Relaxed structures: Sc3Ga2N5

Biaxial strain was applied to Sc3Ga2N5 in the (100) plane. Positive strain is tensile. Indices refer to the conventional cell of the ordered crystal (I4/mmm). On the cubic axes of the simpler crystal in which Sc and Ga aren't told apart, (100) is of the type {110}. The atoms and the rest of the lattice relaxed, so that the only stress is the imposed one.

Sc3Ga2N5 (I4/mmm), +1% biaxial strain in the (100) plane, relaxed in PBEsol (VASP):
{"group": "Immm", "cell": {"a": 3.121, "b": 3.169, "c": 21.689}, "sites": [["Ga", "4j", 0, 0.5, 0.2976], ["N", "2d", 0, 0.5, 0], ["N", "4j", 0, 0.5, 0.2051], ["N", "4j", 0, 0.5, 0.3961], ["Sc", "2b", 0, 0.5, 0.5], ["Sc", "4j", 0, 0.5, 0.1054]]}

Sc3Ga2N5 (I4/mmm), +2% biaxial strain in the (100) plane, relaxed in PBEsol (VASP):
{"group": "Immm", "cell": {"a": 3.107, "b": 3.2, "c": 21.903}, "sites": [["Ga", "4i", 0, 0, 0.2027], ["N", "2c", 0, 0, 0.5], ["N", "4i", 0, 0, 0.104], ["N", "4i", 0, 0, 0.2949], ["Sc", "2a", 0, 0, 0], ["Sc", "4i", 0, 0, 0.3945]]}

Sc3Ga2N5 (I4/mmm), +3% biaxial strain in the (100) plane, relaxed in PBEsol (VASP):
{"group": "Immm", "cell": {"a": 3.093, "b": 3.231, "c": 22.118}, "sites": [["Ga", "4i", 0, 0, 0.2029], ["N", "2c", 0, 0, 0.5], ["N", "4i", 0, 0, 0.104], ["N", "4i", 0, 0, 0.2949], ["Sc", "2a", 0, 0, 0], ["Sc", "4i", 0, 0, 0.3944]]}

Sc3Ga2N5 (I4/mmm), +3% biaxial strain in the (100) plane, other dimensions held, relaxed in PBEsol (VASP):
{"group": "Immm", "cell": {"a": 3.137, "b": 3.231, "c": 22.118}, "sites": [["Ga", "4i", 0, 0, 0.203], ["N", "2c", 0, 0, 0.5], ["N", "4i", 0, 0, 0.1042], ["N", "4i", 0, 0, 0.2948], ["Sc", "2a", 0, 0, 0], ["Sc", "4i", 0, 0, 0.3942]]}
